Relaxed structures: Sr2CuWS6

In Sr2CuWS6, every Cu atom was replaced by Co, Ni or Zn. Each began in the structure of Sr2CuWS6, and the atoms and the lattice relaxed within its symmetry.

Sr2ZnWS6 (Fm-3m), unstable to distortion according to a learned potential, relaxed in PBE (VASP):
{"group": "Fm-3m", "cell": {"a": 9.635}, "sites": [["S", "24e", 0, 0, 0.2534], ["Sr", "8c", 0.25, 0.25, 0.25], ["W", "4b", 0, 0, 0.5], ["Zn", "4a", 0, 0, 0]]}
